Relaxed structures: InS

The amount of C in InS was varied, by putting it in place of one S atom in cells of 32, 16 and 8 atoms. In each cell the atoms and the lattice relaxed.

InS (Pnnm), relaxed in HISS:
{"group": "Pnnm", "cell": {"a": 4.884, "b": 10.457, "c": 3.932}, "sites": [["In", "4g", 0.1247, 0.1196, 0], ["S", "4g", 0.0631, 0.6579, 0]]}

C substituting for S in InS (Pnnm), 6.25% C, relaxed in HSE06:
32
Lattice="-10.0221 0.0016 0 5.011 -0.0008 7.8638 -0.0029 10.4493 0" pbc="T T T"
In -9.47 1.263 0
In -4.388 1.257 0
S -5.374 3.562 0
S -0.371 3.67 0
S -4.685 6.859 0
C -9.194 7.233 0
In -0.467 9.027 0
In -5.602 9.198 0
In -8.215 6.474 1.856
S -2.117 8.749 1.916
S -7.175 8.803 1.937
S -2.841 1.623 1.972
S -7.907 1.657 1.959
In -6.942 3.984 1.959
In -1.928 3.96 1.99
In -3.167 6.464 1.995
In -4.418 1.249 3.93
In 0.593 1.249 3.934
S -5.382 3.568 3.915
S -0.371 3.568 3.949
S 0.33 6.863 3.896
In -5.651 9.176 3.938
In -0.64 9.175 3.926
S -4.681 6.864 3.967
S 2.17 1.623 5.892
S -2.896 1.656 5.905
In -1.931 3.983 5.905
In 3.083 3.96 5.874
In 1.844 6.463 5.869
S 2.894 8.748 5.947
S -2.164 8.802 5.927
In -3.204 6.473 6.008

C substituting for S in InS (Pnnm), 6.25% C, relaxed in PBEsol (doubtful: it relaxed to a cell whose proportions differ from the given one's by over 8%):
32
Lattice="-8.8112 0.0129 0 4.4056 -0.0065 7.8495 -0.0135 10.6222 0" pbc="T T T"
In -8.353 1.268 0
In -3.872 1.274 0
S -4.425 3.721 0
S -0.082 3.767 0
S -4.361 6.909 0
C -8.337 7.228 0
In -0.456 9.188 0
In -4.964 9.351 0
In -7.33 6.552 1.825
S -6.672 1.624 1.931
S -2.145 9.021 1.943
S -2.237 1.588 1.967
In -1.688 4.043 1.97
In -6.082 4.078 1.963
In -2.782 6.595 1.997
S -6.579 9.021 1.958
In -3.849 1.269 3.947
In 0.556 1.263 3.903
S -4.459 3.711 3.921
S -0.053 3.704 3.928
S -4.393 6.888 3.947
S 0.013 6.882 3.902
In -4.956 9.337 3.922
In -0.55 9.33 3.927
S -2.266 1.617 5.919
S 2.169 1.582 5.883
In 2.717 4.036 5.879
In -1.676 4.071 5.886
In 1.623 6.589 5.852
S -2.174 9.015 5.892
S 2.26 9.015 5.907
In -2.924 6.546 6.024

C substituting for S in InS (Pnnm), 6.25% C, relaxed in r2SCAN:
32
Lattice="-9.5988 0.0114 0 4.7994 -0.0057 7.8744 -0.013 10.5506 0" pbc="T T T"
In -9.077 1.279 0
In -4.182 1.261 0
S -5.025 3.628 0
S -0.263 3.741 0
S -4.603 6.913 0
C -8.906 7.259 0
In -0.477 9.117 0
In -5.401 9.305 0
In -7.919 6.518 1.847
S -7.466 1.662 1.95
S -6.989 8.915 1.947
S -2.151 8.873 1.926
S -2.606 1.626 1.973
In -6.624 4.046 1.963
In -1.831 4.021 1.997
In -3.064 6.525 2.001
In 0.601 1.245 3.933
In -4.199 1.251 3.941
S -5.042 3.625 3.922
S 0.194 6.898 3.902
In -5.432 9.277 3.943
In -0.633 9.272 3.931
S -0.243 3.619 3.953
S -4.605 6.904 3.973
S 2.194 1.62 5.901
S -2.666 1.656 5.925
In -1.824 4.04 5.912
In 2.968 4.016 5.878
In 1.736 6.519 5.873
S -2.19 8.91 5.927
S 2.649 8.867 5.948
In -3.119 6.513 6.027

C substituting for S in InS (Pnnm), 6.25% C, relaxed in r2SCAN+D3(BJ)-ATM (doubtful: it relaxed to a cell whose proportions differ from the given one's by over 8%):
32
Lattice="-9.2763 0.0118 0 4.6381 -0.0059 7.8539 -0.0132 10.5762 0" pbc="T T T"
In -8.776 1.275 0
In -4.04 1.261 0
S -4.778 3.657 0
S -0.187 3.759 0
S -4.515 6.915 0
C -8.667 7.251 0
In -0.478 9.154 0
In -5.228 9.33 0
In -7.673 6.522 1.841
S -7.142 1.65 1.94
S -6.824 8.95 1.946
S -2.154 8.92 1.928
S -2.448 1.617 1.968
In -1.764 4.036 1.988
In -6.392 4.059 1.96
In -2.965 6.542 1.998
In 0.591 1.244 3.919
In -4.047 1.25 3.935
S -0.162 3.645 3.939
S -4.8 3.65 3.915
S 0.115 6.895 3.894
In -5.25 9.304 3.932
In -0.612 9.298 3.922
S -4.523 6.901 3.96
S -2.504 1.644 5.914
S 2.19 1.611 5.886
In 2.875 4.03 5.866
In -1.754 4.053 5.894
In 1.673 6.536 5.856
S -2.186 8.944 5.908
S 2.484 8.914 5.926
In -3.034 6.517 6.012

C substituting for S in InS (Pnnm), 6.25% C, relaxed in HISS:
32
Lattice="-9.9686 -0.0032 0 4.9843 0.0016 7.8155 0.0021 10.3499 0" pbc="T T T"
In -9.402 1.241 0
In -4.347 1.235 0
S -5.336 3.522 0
S -0.362 3.634 0
S -4.662 6.794 0
C -9.16 7.157 0
In -0.486 8.959 0
In -5.584 9.113 0
S -7.859 1.643 1.946
In -6.886 3.946 1.945
In -8.174 6.405 1.851
S -7.134 8.709 1.929
S -2.109 8.66 1.907
S -2.82 1.609 1.96
In -1.903 3.925 1.978
In -3.164 6.395 1.983
In -4.379 1.231 3.907
In 0.605 1.232 3.909
S -5.348 3.53 3.892
S -0.363 3.532 3.924
S -4.657 6.8 3.945
S 0.327 6.802 3.871
In -5.63 9.094 3.916
In -0.645 9.095 3.9
In 3.081 3.927 5.837
In 1.821 6.397 5.833
S -2.875 1.644 5.869
S 2.164 1.61 5.855
In -1.901 3.948 5.87
S -2.15 8.711 5.886
S 2.875 8.661 5.908
In -3.189 6.407 5.965

C substituting for S in InS (Pnnm), 12.5% C, relaxed in HSE06:
16
Lattice="-5.0801 0.003 -3.9093 5.0801 -0.003 -3.9093 0.008 -10.3335 0" pbc="T T T"
In 1.786 -3.947 -5.959
S 2.155 -8.726 -5.866
In -1.977 -6.398 -5.851
S -2.138 -1.677 -5.883
In -4.502 -9.08 -3.909
In 0.605 -9.107 -3.909
S -0.402 -6.816 -3.909
S 4.691 -6.703 -3.909
S 0.337 -3.575 -3.909
C -4.268 -3.192 -3.909
In 4.571 -1.429 -3.909
In -0.621 -1.269 -3.909
S 2.155 -8.726 -1.953
In -1.977 -6.398 -1.967
In 1.786 -3.947 -1.86
S -2.138 -1.677 -1.935

C substituting for S in InS (Pnnm), 12.5% C, relaxed in PBEsol (doubtful: it relaxed to a cell whose proportions differ from the given one's by over 8%):
16
Lattice="-4.4732 0.0216 -3.9049 4.4732 -0.0216 -3.9049 0.0433 -10.5256 0" pbc="T T T"
In 1.507 -4.055 -5.973
S 2.195 -8.949 -5.868
In -1.676 -6.484 -5.865
S -2.149 -1.601 -5.869
In -3.944 -9.279 -3.905
In 0.599 -9.27 -3.905
S -0.046 -6.846 -3.905
S 4.432 -6.826 -3.905
S 0.045 -3.707 -3.905
C -3.936 -3.354 -3.905
In 3.99 -1.477 -3.905
In -0.548 -1.269 -3.905
S 2.195 -8.949 -1.942
In -1.676 -6.484 -1.945
S -2.149 -1.601 -1.94
In 1.507 -4.055 -1.837

C substituting for S in InS (Pnnm), 12.5% C, relaxed in r2SCAN:
16
Lattice="-4.866 0.0149 -3.9145 4.866 -0.0149 -3.9145 0.0318 -10.438 0" pbc="T T T"
In 1.671 -4.015 -5.974
S 2.197 -8.83 -5.876
In -1.846 -6.433 -5.862
S -2.157 -1.658 -5.89
In -4.276 -9.178 -3.915
In 0.631 -9.208 -3.915
S -0.249 -6.857 -3.915
S 4.623 -6.764 -3.915
S 0.213 -3.631 -3.915
C -4.167 -3.27 -3.915
In 4.363 -1.461 -3.915
In -0.611 -1.264 -3.915
S 2.197 -8.83 -1.953
In -1.846 -6.433 -1.967
In 1.671 -4.015 -1.855
S -2.157 -1.658 -1.939

C substituting for S in InS (Pnnm), 12.5% C, relaxed in r2SCAN+D3(BJ)-ATM (doubtful: it relaxed to a cell whose proportions differ from the given one's by over 8%):
16
Lattice="-4.7046 0.0163 -3.9036 4.7046 -0.0163 -3.9036 0.0344 -10.4693 0" pbc="T T T"
In 1.598 -4.038 -5.956
S 2.199 -8.868 -5.862
In -1.768 -6.447 -5.851
S -2.161 -1.643 -5.871
In -4.13 -9.218 -3.904
In 0.625 -9.237 -3.904
S -0.164 -6.857 -3.904
S 4.548 -6.781 -3.904
S 0.133 -3.655 -3.904
C -4.08 -3.304 -3.904
In 4.202 -1.452 -3.904
In -0.597 -1.259 -3.904
In -1.768 -6.447 -1.956
S 2.199 -8.868 -1.945
In 1.598 -4.038 -1.851
S -2.161 -1.643 -1.936

C substituting for S in InS (Pnnm), 12.5% C, relaxed in HISS:
16
Lattice="-5.0658 -0.0028 -3.884 5.0658 0.0028 -3.884 -0.0038 -10.2324 0" pbc="T T T"
In 1.771 -3.911 -5.914
S 2.139 -8.633 -5.828
In -1.965 -6.338 -5.813
S -2.132 -1.676 -5.846
In -4.486 -9 -3.884
In 0.61 -9.026 -3.884
S -0.41 -6.756 -3.884
S 4.671 -6.63 -3.884
S 0.333 -3.535 -3.884
C -4.273 -3.162 -3.884
In 4.537 -1.382 -3.884
In -0.637 -1.252 -3.884
In -1.965 -6.338 -1.955
S 2.139 -8.633 -1.94
In 1.771 -3.911 -1.855
S -2.132 -1.676 -1.922

C substituting for S in InS (Pnnm), 25% C, relaxed in HSE06:
8
Lattice="0 0 3.8132 5.5493 -0.5896 0 -1.1499 10.2036 0" pbc="T T T"
In 1.472 0.239 0
S 4.296 4.14 0
C -0.408 6.359 0
In 4.033 7.646 0
S 2.431 1.53 1.907
In 2.556 4.094 1.907
In 0.759 6.235 1.907
S 2.459 8.212 1.907

C substituting for S in InS (Pnnm), 25% C, relaxed in PBEsol:
8
Lattice="0 0 3.7844 5.4007 -0.5458 0 -1.0482 10.1185 0" pbc="T T T"
In 1.533 0.173 0
S 4.23 4.107 0
C -0.401 6.304 0
In 3.94 7.657 0
S 2.511 1.498 1.892
In 2.476 4.04 1.892
In 0.77 6.23 1.892
S 2.35 8.281 1.892

C substituting for S in InS (Pnnm), 25% C, relaxed in r2SCAN:
8
Lattice="0 0 3.8163 5.4985 -0.559 0 -1.0847 10.1883 0" pbc="T T T"
In 1.495 0.223 0
S 4.292 4.148 0
C -0.385 6.355 0
In 4.019 7.69 0
S 2.475 1.522 1.908
In 2.547 4.081 1.908
In 0.783 6.238 1.908
S 2.428 8.26 1.908

C substituting for S in InS (Pnnm), 25% C, relaxed in r2SCAN+D3(BJ)-ATM:
8
Lattice="0 0 3.8016 5.4308 -0.5311 0 -1.0249 10.1364 0" pbc="T T T"
In 1.479 0.225 0
S 4.285 4.129 0
C -0.36 6.321 0
In 3.989 7.686 0
S 2.484 1.515 1.901
In 2.542 4.059 1.901
In 0.807 6.219 1.901
S 2.398 8.266 1.901

C substituting for S in InS (Pnnm), 25% C, relaxed in HISS:
8
Lattice="0 0 3.7847 5.5067 -0.5671 0 -1.1097 10.1093 0" pbc="T T T"
In 1.473 0.234 0
S 4.282 4.114 0
C -0.393 6.306 0
In 4.024 7.608 0
S 2.413 1.52 1.892
In 2.565 4.062 1.892
In 0.772 6.176 1.892
S 2.452 8.149 1.892
